Relaxed structures: K4Br3Cl

In K4Br3Cl, a fraction x of the Br atoms was replaced by I. Every composition used one cell of 8 atoms with 3 of these sites, and the atoms and the lattice relaxed.

K4Br3Cl (Im-3m), relaxed in r2SCAN:
{"group": "Im-3m", "cell": {"a": 7.859}, "sites": [["Br", "6b", 0, 0, 0.5], ["Cl", "2a", 0, 0, 0], ["K", "8c", 0.25, 0.25, 0.25]]}

K4IBr2Cl (I4/mmm), unstable to distortion according to a learned potential, relaxed in r2SCAN:
{"group": "I4/mmm", "cell": {"a": 8.061, "c": 8.039}, "sites": [["Br", "4c", 0, 0.5, 0], ["Cl", "2a", 0, 0, 0], ["I", "2b", 0, 0, 0.5], ["K", "8f", 0.25, 0.25, 0.25]]}

K4I3Cl (Im-3m), unstable to distortion according to a learned potential, relaxed in r2SCAN:
{"group": "Im-3m", "cell": {"a": 8.383}, "sites": [["Cl", "2a", 0, 0, 0], ["I", "6b", 0, 0, 0.5], ["K", "8c", 0.25, 0.25, 0.25]]}
